Relaxed structures: HfB2

In HfB2, one Hf atom in 18 was replaced by Ga or Er. All runs used one cell of 54 atoms, in which the atoms and the lattice relaxed.

HfB2 (P-3m1), relaxed in PBEsol:
{"group": "P-3m1", "cell": {"a": 3.127, "c": 3.448}, "sites": [["B", "2d", "1/3", "2/3", 0.4998], ["Hf", "1a", 0, 0, 0]]}

Ga substituting for Hf in HfB2 (P-3m1), 1 in 18, relaxed in PBEsol:
{"group": "R-3m", "cell": {"a": 9.349, "c": 20.77}, "sites": [["B", "18h", 0.1103, 0.5552, 0.4164], ["B", "18h", 0.1106, 0.2213, 0.0842], ["B", "18h", 0.1106, 0.5553, 0.9171], ["B", "18h", 0.1107, 0.2213, 0.9155], ["B", "18h", 0.1107, 0.5553, 0.25], ["B", "18h", 0.111, 0.5555, 0.083], ["Ga", "3a", 0, 0, 0], ["Hf", "3b", 0, 0, 0.5], ["Hf", "6c", 0, 0, 0.1681], ["Hf", "6c", 0, 0, 0.3333], ["Hf", "18f", 0, 0.3302, 0], ["Hf", "18g", 0, 0.3332, 0.5]]}

Ga substituting for Hf in HfB2 (P-3m1), 1 in 18, relaxed in r2SCAN:
{"group": "R-3m", "cell": {"a": 9.375, "c": 20.978}, "sites": [["B", "18h", 0.1104, 0.5552, 0.4165], ["B", "18h", 0.1106, 0.2212, 0.0842], ["B", "18h", 0.1106, 0.5553, 0.9171], ["B", "18h", 0.1106, 0.2213, 0.9155], ["B", "18h", 0.1107, 0.5554, 0.25], ["B", "18h", 0.1109, 0.5555, 0.083], ["Ga", "3a", 0, 0, 0], ["Hf", "3b", 0, 0, 0.5], ["Hf", "6c", 0, 0, 0.1681], ["Hf", "6c", 0, 0, 0.3333], ["Hf", "18f", 0, 0.3299, 0], ["Hf", "18g", 0, 0.3332, 0.5]]}

Ga substituting for Hf in HfB2 (P-3m1), 1 in 18, relaxed in HSE06:
{"group": "R-3m", "cell": {"a": 9.375, "c": 20.938}, "sites": [["B", "18h", 0.1104, 0.5552, 0.4165], ["B", "18h", 0.1106, 0.2212, 0.0841], ["B", "18h", 0.1107, 0.2213, 0.9156], ["B", "18h", 0.1107, 0.5553, 0.9171], ["B", "18h", 0.1107, 0.5554, 0.25], ["B", "18h", 0.111, 0.5555, 0.0831], ["Ga", "3a", 0, 0, 0], ["Hf", "3b", 0, 0, 0.5], ["Hf", "6c", 0, 0, 0.168], ["Hf", "6c", 0, 0, 0.3333], ["Hf", "18f", 0, 0.33, 0], ["Hf", "18g", 0, 0.3333, 0.5]]}

Er substituting for Hf in HfB2 (P-3m1), 1 in 18, spin-polarized, relaxed in PBEsol:
{"group": "R-3m", "cell": {"a": 9.398, "c": 20.759}, "sites": [["B", "18h", 0.1101, 0.5551, 0.5826], ["B", "18h", 0.1101, 0.5551, 0.7506], ["B", "18h", 0.111, 0.222, 0.583], ["B", "18h", 0.111, 0.2221, 0.7503], ["B", "18h", 0.111, 0.2221, 0.4168], ["B", "18h", 0.1111, 0.2222, 0.2498], ["Er", "3a", 0, 0, 0], ["Hf", "3b", 0, 0, 0.5], ["Hf", "6c", 0, 0, 0.1669], ["Hf", "6c", 0, 0, 0.3333], ["Hf", "18f", 0, 0.3334, 0], ["Hf", "18g", 0, 0.3331, 0.5]]}

Er substituting for Hf in HfB2 (P-3m1), 1 in 18, spin-polarized, relaxed in HSE06:
{"group": "R-3m", "cell": {"a": 9.427, "c": 20.933}, "sites": [["B", "18h", 0.1098, 0.5549, 0.7507], ["B", "18h", 0.1098, 0.5549, 0.5825], ["B", "18h", 0.111, 0.2219, 0.583], ["B", "18h", 0.111, 0.222, 0.7503], ["B", "18h", 0.111, 0.2221, 0.4168], ["B", "18h", 0.1111, 0.2221, 0.2498], ["Er", "3a", 0, 0, 0], ["Hf", "3b", 0, 0, 0.5], ["Hf", "6c", 0, 0, 0.1669], ["Hf", "6c", 0, 0, 0.3332], ["Hf", "18f", 0, 0.3336, 0], ["Hf", "18g", 0, 0.3331, 0.5]]}
